Relaxed structures: V2H

The amount of Ni in V2H was varied, by putting it in place of one V atom in cells of 24 and 12 atoms. In each cell the atoms and the lattice relaxed.

Ni substituting for V in V2H (I41/amd), 6.25% Ni, relaxed in PBEsol (VASP):
24
Lattice="0 5.8011 0 5.7952 0 0.0106 -0.012 0 -6.5817" pbc="T T T"
V 1.426 2.901 -5.88
V 4.333 2.901 -5.886
H 0.007 1.38 -5.745
H 0.007 4.421 -5.745
V 1.404 0 -5.612
V 4.325 0 -5.598
V 2.878 1.461 -4.226
V 2.878 4.34 -4.226
H 1.376 2.901 -4.11
H 4.348 2.901 -4.11
V 5.747 1.482 -3.964
V 5.747 4.319 -3.964
Ni 1.433 0 -2.681
V 4.288 0 -2.566
H 3.018 1.659 -2.448
V 1.461 2.901 -2.35
H 3.018 4.142 -2.448
V 4.365 2.901 -2.337
H 1.466 0 -0.889
V 5.793 1.437 -0.932
V 5.793 4.364 -0.932
H 4.361 0 -0.797
V 2.861 1.414 -0.698
V 2.861 4.387 -0.698

Ni substituting for V in V2H (I41/amd), 12.5% Ni, relaxed in PBEsol (VASP):
12
Lattice="-2.8803 2.8849 3.2949 2.8736 -2.8849 3.289 2.8803 2.8849 -3.2949" pbc="T T T"
V 2.813 1.387 -0.696
V 1.39 2.885 0.724
H 0.112 1.252 0.854
H 0.112 4.518 0.854
V 1.439 0 0.959
V 4.311 0 0.973
V 2.872 -1.47 2.365
V 2.872 1.47 2.365
H -1.445 2.885 2.383
H 1.406 2.885 2.493
V -0.067 1.498 2.599
Ni 1.425 0 3.861
